Relaxed structures: Co

One point defect at a time was put into pure Co: Co interstitial; N interstitial; C interstitial. The perfect cell has 27 atoms. Its lattice was held, and the atoms relaxed.

A neutral Co interstitial in Co (Fm-3m), 27-atom cell, spin-polarized, relaxed in r2SCAN (VASP):
{"group": "I4/mmm", "cell": {"a": 7.454, "c": 10.541}, "sites": [["Co", "4e", 0, 0, 0.1699], ["Co", "4e", 0, 0, 0.4059], ["Co", "8h", 0.1627, 0.1627, 0], ["Co", "8j", 0, 0.3321, 0.5], ["Co", "16m", 0.1866, 0.1866, 0.3317], ["Co", "16n", 0, 0.3376, 0.1641]]}

A neutral N interstitial in Co (Fm-3m), 27-atom cell, spin-polarized, relaxed in r2SCAN (VASP):
{"group": "Fm-3m", "cell": {"a": 10.541}, "sites": [["Co", "4a", 0, 0, 0], ["Co", "24e", 0, 0, 0.3235], ["Co", "32f", 0.168, 0.168, 0.332], ["Co", "48h", 0, 0.1666, 0.1666], ["N", "4b", 0, 0, 0.5]]}

A neutral C interstitial in Co (Fm-3m), 27-atom cell, spin-polarized, relaxed in r2SCAN (VASP):
{"group": "Fm-3m", "cell": {"a": 10.541}, "sites": [["C", "4b", 0, 0, 0.5], ["Co", "4a", 0, 0, 0], ["Co", "24e", 0, 0, 0.3242], ["Co", "32f", 0.1679, 0.1679, 0.3321], ["Co", "48h", 0, 0.1667, 0.1667]]}
